Relaxed structures: HfZr4Zn5

In HfZr4Zn5, a fraction x of the Zr atoms was replaced by Ti. Every composition used one cell of 20 atoms with 8 of these sites, and the atoms and the lattice relaxed.

HfZr4Zn5 (P4/mmm), relaxed in r2SCAN+rVV10:
{"group": "P4/mmm", "cell": {"a": 3.3, "c": 16.548}, "sites": [["Hf", "1a", 0, 0, 0], ["Zn", "1d", 0.5, 0.5, 0.5], ["Zn", "2h", 0.5, 0.5, 0.0964], ["Zn", "2h", 0.5, 0.5, 0.299], ["Zr", "2g", 0, 0, 0.1984], ["Zr", "2g", 0, 0, 0.3994]]}

Hf2Zr7TiZn10 (I4mm), relaxed in PBEsol:
{"group": "I4mm", "cell": {"a": 4.622, "c": 32.684}, "sites": [["Hf", "2a", 0, 0, 0.0029], ["Hf", "2a", 0, 0, 0.5009], ["Ti", "2a", 0, 0, 0.0993], ["Zn", "4b", 0, 0.5, 0.0517], ["Zn", "4b", 0, 0.5, 0.1463], ["Zn", "4b", 0, 0.5, 0.2487], ["Zn", "4b", 0, 0.5, 0.3504], ["Zn", "4b", 0, 0.5, 0.4528], ["Zr", "2a", 0, 0, 0.1967], ["Zr", "2a", 0, 0, 0.299], ["Zr", "2a", 0, 0, 0.4007], ["Zr", "2a", 0, 0, 0.5994], ["Zr", "2a", 0, 0, 0.699], ["Zr", "2a", 0, 0, 0.8003], ["Zr", "2a", 0, 0, 0.9019]]}

Hf2Zr3Ti5Zn10 (I4mm), relaxed in r2SCAN:
{"group": "I4mm", "cell": {"a": 4.543, "c": 32.299}, "sites": [["Hf", "2a", 0, 0, 0.0013], ["Hf", "2a", 0, 0, 0.5032], ["Ti", "2a", 0, 0, 0.1002], ["Ti", "2a", 0, 0, 0.2989], ["Ti", "2a", 0, 0, 0.6023], ["Ti", "2a", 0, 0, 0.6975], ["Ti", "2a", 0, 0, 0.9001], ["Zn", "4b", 0, 0.5, 0.0554], ["Zn", "4b", 0, 0.5, 0.147], ["Zn", "4b", 0, 0.5, 0.2485], ["Zn", "4b", 0, 0.5, 0.3491], ["Zn", "4b", 0, 0.5, 0.4499], ["Zr", "2a", 0, 0, 0.1987], ["Zr", "2a", 0, 0, 0.3991], ["Zr", "2a", 0, 0, 0.7988]]}

Hf2Zr3Ti5Zn10 (I4mm), relaxed in PBEsol:
{"group": "I4mm", "cell": {"a": 4.512, "c": 31.995}, "sites": [["Hf", "2a", 0, 0, 0.0013], ["Hf", "2a", 0, 0, 0.5031], ["Ti", "2a", 0, 0, 0.1003], ["Ti", "2a", 0, 0, 0.2989], ["Ti", "2a", 0, 0, 0.6024], ["Ti", "2a", 0, 0, 0.6976], ["Ti", "2a", 0, 0, 0.9], ["Zn", "4b", 0, 0.5, 0.0556], ["Zn", "4b", 0, 0.5, 0.1471], ["Zn", "4b", 0, 0.5, 0.2485], ["Zn", "4b", 0, 0.5, 0.3491], ["Zn", "4b", 0, 0.5, 0.4497], ["Zr", "2a", 0, 0, 0.1987], ["Zr", "2a", 0, 0, 0.3989], ["Zr", "2a", 0, 0, 0.7988]]}

Hf2Zr3Ti5Zn10 (I4mm), relaxed in r2SCAN+rVV10:
{"group": "I4mm", "cell": {"a": 4.528, "c": 32.17}, "sites": [["Hf", "2a", 0, 0, 0.0013], ["Hf", "2a", 0, 0, 0.5032], ["Ti", "2a", 0, 0, 0.1001], ["Ti", "2a", 0, 0, 0.2989], ["Ti", "2a", 0, 0, 0.6023], ["Ti", "2a", 0, 0, 0.6975], ["Ti", "2a", 0, 0, 0.9001], ["Zn", "4b", 0, 0.5, 0.0554], ["Zn", "4b", 0, 0.5, 0.1469], ["Zn", "4b", 0, 0.5, 0.2485], ["Zn", "4b", 0, 0.5, 0.3492], ["Zn", "4b", 0, 0.5, 0.4499], ["Zr", "2a", 0, 0, 0.1986], ["Zr", "2a", 0, 0, 0.3991], ["Zr", "2a", 0, 0, 0.7989]]}

Hf2ZrTi7Zn10 (I4mm), relaxed in PBEsol:
{"group": "I4mm", "cell": {"a": 4.453, "c": 31.616}, "sites": [["Hf", "2a", 0, 0, 0.0012], ["Hf", "2a", 0, 0, 0.5003], ["Ti", "2a", 0, 0, 0.1033], ["Ti", "2a", 0, 0, 0.1998], ["Ti", "2a", 0, 0, 0.2989], ["Ti", "2a", 0, 0, 0.3976], ["Ti", "2a", 0, 0, 0.6025], ["Ti", "2a", 0, 0, 0.6979], ["Ti", "2a", 0, 0, 0.8997], ["Zn", "4b", 0, 0.5, 0.0557], ["Zn", "4b", 0, 0.5, 0.1509], ["Zn", "4b", 0, 0.5, 0.2461], ["Zn", "4b", 0, 0.5, 0.3515], ["Zn", "4b", 0, 0.5, 0.4458], ["Zr", "2a", 0, 0, 0.7988]]}

HfTi4Zn5 (P4/mmm), relaxed in r2SCAN:
{"group": "P4/mmm", "cell": {"a": 3.151, "c": 15.807}, "sites": [["Hf", "1a", 0, 0, 0], ["Ti", "2g", 0, 0, 0.2075], ["Ti", "2g", 0, 0, 0.4024], ["Zn", "1d", 0.5, 0.5, 0.5], ["Zn", "2h", 0.5, 0.5, 0.1114], ["Zn", "2h", 0.5, 0.5, 0.305]]}

HfTi4Zn5 (P4/mmm), relaxed in PBEsol:
{"group": "P4/mmm", "cell": {"a": 3.13, "c": 15.686}, "sites": [["Hf", "1a", 0, 0, 0], ["Ti", "2g", 0, 0, 0.2077], ["Ti", "2g", 0, 0, 0.4025], ["Zn", "1d", 0.5, 0.5, 0.5], ["Zn", "2h", 0.5, 0.5, 0.1118], ["Zn", "2h", 0.5, 0.5, 0.3052]]}

HfTi4Zn5 (P4/mmm), relaxed in r2SCAN+rVV10:
{"group": "P4/mmm", "cell": {"a": 3.141, "c": 15.747}, "sites": [["Hf", "1a", 0, 0, 0], ["Ti", "2g", 0, 0, 0.2075], ["Ti", "2g", 0, 0, 0.4024], ["Zn", "1d", 0.5, 0.5, 0.5], ["Zn", "2h", 0.5, 0.5, 0.1114], ["Zn", "2h", 0.5, 0.5, 0.305]]}
